Relaxed structures: CoAl7

Biaxial strain was applied to CoAl7 in the (001) plane. Positive strain is tensile. Indices refer to the conventional cell of the ordered crystal (Pmmm). On the cubic axes of the simpler crystal in which Al and Co aren't told apart, (001) is of the type {110}. The atoms and the rest of the lattice relaxed, so that the only stress is the imposed one.

CoAl7 (Pmmm), +0.5% biaxial strain in the (001) plane, relaxed in PBEsol (Quantum ESPRESSO):
{"group": "Pmmm", "cell": {"a": 2.819, "b": 3.811, "c": 11.033}, "sites": [["Al", "1h", 0.5, 0.5, 0.5], ["Al", "2q", 0, 0, 0.1116], ["Al", "2q", 0, 0, 0.3663], ["Al", "2t", 0.5, 0.5, 0.2342], ["Co", "1f", 0.5, 0.5, 0]]}

CoAl7 (Pmmm), +1% biaxial strain in the (001) plane, relaxed in PBEsol (Quantum ESPRESSO):
{"group": "Pmmm", "cell": {"a": 2.833, "b": 3.83, "c": 10.993}, "sites": [["Al", "1h", 0.5, 0.5, 0.5], ["Al", "2q", 0, 0, 0.1121], ["Al", "2q", 0, 0, 0.3667], ["Al", "2t", 0.5, 0.5, 0.2343], ["Co", "1f", 0.5, 0.5, 0]]}

CoAl7 (Pmmm), +1.5% biaxial strain in the (001) plane, relaxed in PBEsol (Quantum ESPRESSO):
{"group": "Pmmm", "cell": {"a": 2.847, "b": 3.849, "c": 10.95}, "sites": [["Al", "1h", 0.5, 0.5, 0.5], ["Al", "2q", 0, 0, 0.1125], ["Al", "2q", 0, 0, 0.3671], ["Al", "2t", 0.5, 0.5, 0.2344], ["Co", "1f", 0.5, 0.5, 0]]}

CoAl7 (Pmmm), +1.5% biaxial strain in the (001) plane, other dimensions held, relaxed in PBEsol (Quantum ESPRESSO):
{"group": "Pmmm", "cell": {"a": 2.847, "b": 3.849, "c": 11.075}, "sites": [["Al", "1h", 0.5, 0.5, 0.5], ["Al", "2q", 0, 0, 0.1117], ["Al", "2q", 0, 0, 0.3661], ["Al", "2t", 0.5, 0.5, 0.2336], ["Co", "1f", 0.5, 0.5, 0]]}
